Relaxed structures: LaAl6

In LaAl6, one La atom in 4 was replaced by Zr or Ba. All runs used one cell of 28 atoms, in which the atoms and the lattice relaxed.

LaAl6 (P4/nbm), relaxed in r2SCAN (VASP):
{"group": "P4/nbm", "origin": 2, "cell": {"a": 5.995, "c": 7.992}, "sites": [["Al", "4g", 0.25, 0.25, 0.1628], ["Al", "8m", 0.0665, 0.5665, 0.6452], ["La", "2c", 0.25, 0.75, 0]]}

Zr substituting for La in LaAl6 (P4/nbm), 1 in 4, relaxed in r2SCAN (VASP):
{"group": "I-4m2", "cell": {"a": 8.361, "c": 15.83}, "sites": [["Al", "8i", 0, 0.1731, 0.8227], ["Al", "8i", 0, 0.1819, 0.3242], ["Al", "8i", 0, 0.3203, 0.6777], ["Al", "8i", 0, 0.3255, 0.1804], ["Al", "16j", 0.243, 0.2441, 0.0805], ["La", "2b", 0, 0, 0.5], ["La", "4f", 0, 0.5, 0.0003], ["Zr", "2a", 0, 0, 0]]}

Zr substituting for La in LaAl6 (P4/nbm), 1 in 4, relaxed in PBEsol (VASP):
{"group": "I-4m2", "cell": {"a": 8.325, "c": 15.802}, "sites": [["Al", "8i", 0, 0.1723, 0.8227], ["Al", "8i", 0, 0.1788, 0.324], ["Al", "8i", 0, 0.3223, 0.6776], ["Al", "8i", 0, 0.3268, 0.1803], ["Al", "16j", 0.2432, 0.2445, 0.0802], ["La", "2b", 0, 0, 0.5], ["La", "4f", 0, 0.5, 0.0003], ["Zr", "2a", 0, 0, 0]]}

Ba substituting for La in LaAl6 (P4/nbm), 1 in 4, relaxed in r2SCAN (VASP):
{"group": "I-4m2", "cell": {"a": 8.531, "c": 16.119}, "sites": [["Al", "8i", 0, 0.1804, 0.3211], ["Al", "8i", 0, 0.1965, 0.8236], ["Al", "8i", 0, 0.3113, 0.676], ["Al", "8i", 0, 0.3155, 0.1771], ["Al", "16j", 0.2455, 0.2485, 0.4183], ["Ba", "2a", 0, 0, 0], ["La", "2b", 0, 0, 0.5], ["La", "4f", 0, 0.5, 0.5011]]}

Ba substituting for La in LaAl6 (P4/nbm), 1 in 4, relaxed in PBEsol (VASP):
{"group": "I-4m2", "cell": {"a": 8.453, "c": 16.081}, "sites": [["Al", "8i", 0, 0.1779, 0.3214], ["Al", "8i", 0, 0.1847, 0.8219], ["Al", "8i", 0, 0.3189, 0.1773], ["Al", "8i", 0, 0.3198, 0.6772], ["Al", "16j", 0.2469, 0.2479, 0.4186], ["Ba", "2a", 0, 0, 0], ["La", "2b", 0, 0, 0.5], ["La", "4f", 0, 0.5, 0.5005]]}
